Relaxed structures: YTaO4

In YTaO4, a fraction x of the Y atoms was replaced by Sc. Every composition used one cell of 12 atoms with 2 of these sites, and the atoms and the lattice relaxed.

YTaO4 (P2/c), relaxed in LDA (VASP):
{"group": "P2/c", "cell": {"a": 5.073, "b": 5.354, "c": 5.248, "beta": 96.61}, "sites": [["O", "4g", 0.2502, 0.076, 0.597], ["O", "4g", 0.2655, 0.4421, 0.9888], ["Ta", "2f", 0.5, 0.303, 0.75], ["Y", "2e", 0, 0.2357, 0.25]]}

YScTa2O8 (P2), relaxed in LDA (VASP):
{"group": "P2", "cell": {"a": 4.964, "b": 5.482, "c": 5.129, "beta": 94.49}, "sites": [["O", "2e", 0.2395, 0.8998, 0.3348], ["O", "2e", 0.2419, 0.0881, 0.8539], ["O", "2e", 0.2615, 0.5851, 0.7784], ["O", "2e", 0.2902, 0.4177, 0.2818], ["Sc", "1a", 0, 0.7972, 0], ["Ta", "1c", 0.5, 0.3099, 0], ["Ta", "1d", 0.5, 0.6912, 0.5], ["Y", "1b", 0, 0.2204, 0.5]]}

ScTaO4 (P2/c), relaxed in LDA (VASP):
{"group": "P2/c", "cell": {"a": 4.773, "b": 5.625, "c": 5.064, "beta": 91.34}, "sites": [["O", "4g", 0.2344, 0.1127, 0.5928], ["O", "4g", 0.2814, 0.3943, 0.0657], ["Sc", "2e", 0, 0.1771, 0.25], ["Ta", "2f", 0.5, 0.3213, 0.75]]}
